Relaxed structures: CdMg5Te6

A uniaxial stress strained CdMg5Te6 along [010]. Positive strain is tensile. Indices refer to the conventional cell of the ordered crystal (C2). The atoms and the rest of the lattice relaxed, so that the only stress is the imposed one.

CdMg5Te6 (C2), -1% uniaxial strain along [010], relaxed in LDA:
{"group": "C2", "cell": {"a": 7.223, "b": 4.163, "c": 20.441, "beta": 92.63}, "sites": [["Cd", "2b", 0, 0.5282, 0.5], ["Mg", "2a", 0, 0.3225, 0], ["Mg", "4c", 0.123, 0.8146, 0.6712], ["Mg", "4c", 0.1882, 0.8213, 0.1644], ["Te", "4c", 0.0292, 0.326, 0.2465], ["Te", "4c", 0.1544, 0.8223, 0.9178], ["Te", "4c", 0.2363, 0.7906, 0.4087]]}

CdMg5Te6 (C2), +1% uniaxial strain along [010], relaxed in LDA:
{"group": "C2", "cell": {"a": 7.184, "b": 4.247, "c": 20.34, "beta": 92.63}, "sites": [["Cd", "2b", 0, 0.5402, 0.5], ["Mg", "2a", 0, 0.3219, 0], ["Mg", "4c", 0.1203, 0.8132, 0.6711], ["Mg", "4c", 0.1889, 0.8204, 0.1644], ["Te", "4c", 0.0301, 0.3266, 0.2466], ["Te", "4c", 0.1542, 0.8216, 0.9178], ["Te", "4c", 0.2392, 0.7871, 0.4084]]}

CdMg5Te6 (C2), +2% uniaxial strain along [010], relaxed in LDA:
{"group": "C2", "cell": {"a": 7.165, "b": 4.289, "c": 20.292, "beta": 92.65}, "sites": [["Cd", "2b", 0, 0.5453, 0.5], ["Mg", "2a", 0, 0.3216, 0], ["Mg", "4c", 0.1191, 0.8127, 0.671], ["Mg", "4c", 0.1892, 0.8199, 0.1644], ["Te", "4c", 0.0306, 0.3272, 0.2466], ["Te", "4c", 0.1541, 0.8213, 0.9178], ["Te", "4c", 0.2405, 0.7855, 0.4083]]}

CdMg5Te6 (C2), +2% uniaxial strain along [010], other dimensions held, relaxed in LDA:
{"group": "C2", "cell": {"a": 7.203, "b": 4.289, "c": 20.39, "beta": 92.64}, "sites": [["Cd", "2b", 0, 0.5411, 0.5], ["Mg", "2a", 0, 0.3221, 0], ["Mg", "4c", 0.1204, 0.813, 0.6709], ["Mg", "4c", 0.1888, 0.8203, 0.1645], ["Te", "4c", 0.0296, 0.3282, 0.2467], ["Te", "4c", 0.1542, 0.8217, 0.9178], ["Te", "4c", 0.2396, 0.7852, 0.4085]]}
